Monoclinic La2MnFeO6 from first principles

The starting structure is that of MgLa2NiO6 (R-3), with Ni replaced by Fe, and Mg replaced by Mn.

VASP relaxed the atoms and the lattice in PBE+U, with PBE PAW potentials (O, Mn_pv, Fe_pv, La), a 520 eV cutoff, Gaussian smearing of 0.05 eV, U = 3.9 eV on Mn d, U = 5.3 eV on Fe d and 4×4×3 k-points along the computed cell's own vectors. r2SCAN was run once at that geometry, with no U, from the same starting spins. The spins are collinear and spin–orbit coupling is left out, so no moment has an orbital part. An atom's moment is the part within a sphere round it, so the atoms' moments needn't add up to the cell's. In a test, such moments on V to Ni lay typically 0.2 to 0.4 μB from measured ordered moments. In a test, a search of spin orders like the one below ended with antiparallel spins for three in four known antiferromagnets, and with parallel ones for seven in eight ferromagnets.

Computing times, on virtual CPUs of a shared server
Method | k-points | Work | Runs | Total CPU time
PBE+U (VASP) | 4×4×3 | 1 cell of 20 atoms, relaxed | 27 | 12 h
r2SCAN (VASP) | 4×4×3 | 1 cell of 20 atoms, fixed geometry | 1 | 2.6 h
A total includes any relaxation, mostly from another method's geometry, and further runs for band edges, spin states, other properties or references, whose cells and meshes can differ.

A machine-learned potential finds that the relaxed structure, once disturbed, distorts and gains about 18 meV per atom or more. The PBE+U formation energy is against the pure elements, each relaxed by the same method but with no U on Mn or Fe. It includes the fitted corrections of Wang et al. (2021) that the Materials Project uses: −0.687 eV for each O, −1.668 eV for each Mn and −2.256 eV for each Fe. In a test on known compounds, such values lay typically 0.05 eV per atom from measured enthalpies, and over 0.18 in one case of ten. It doesn't show whether the crystal is stable against other compounds.

The crystal is monoclinic (P21/c). Its 20-atom cell in fractional coordinates:
a, b, c = 5.569, 5.52, 8.191 Å; α, β, γ = 90.97°, 90°, 90°
O 0.9798 0.085 0.237
O 0.718 0.2088 0.5443
O 0.7902 0.7198 0.4521
O 0.0202 0.915 0.763
O 0.2098 0.2802 0.5479
O 0.282 0.7912 0.4557
O 0.5202 0.585 0.737
O 0.2902 0.7802 0.0479
O 0.218 0.2912 0.9557
O 0.4798 0.415 0.263
O 0.782 0.7088 0.0443
O 0.7098 0.2198 0.9521
Mn 0 0 0.5
Mn 0.5 0.5 0
Fe 0 0 0
Fe 0.5 0.5 0.5
La 0.4631 0.0097 0.748
La 0.5369 0.9903 0.252
La 0.0369 0.5097 0.248
La 0.9631 0.4903 0.752

Spin moments in μB, in the same order of atoms:
PBE+U: −0.05 0.05 0.05 −0.05 0.05 0.05 0.05 −0.05 −0.06 0.05 −0.06 −0.05 3.89 −3.89 −4.23 4.23 0.00 0.00 0.00 0.00
r2SCAN: −0.06 0.10 0.09 −0.06 0.09 0.10 0.06 −0.09 −0.10 0.06 −0.10 −0.09 3.75 −3.75 −4.02 4.02 0.00 0.00 0.00 0.00

Net spin moment of the 20-atom cell: PBE+U gives 0.00 μB, r2SCAN gives 0.00 μB
Formation energy: PBE+U gives −2.929 eV/atom
Volume: PBE+U gives 12.59 Å³ per atom

In PBE+U the state given has antiparallel spins that cancel, and a gap at the computed k-points. Its spins started with sizes of 5 μB on Mn and 5 μB on Fe. The cell was doubled to hold this order. The crystal was first relaxed from a start with parallel spins, and two other patterns of signs were then tried at that geometry. The lower lay 41 meV per atom of Fe or Mn below the first state, so it was relaxed in its turn and is the one given. The first had parallel spins, with a net moment of 18.00 μB for this cell. An order that wasn't tried may lie lower. The relaxation kept the symmetry of the atoms and their starting spins. Any distortions of under 0.02 Å were then averaged out. The crystal started in the space group R-3 and ended in P21/c. That change may belong to this one state at 0 K, and need not be seen in a sample.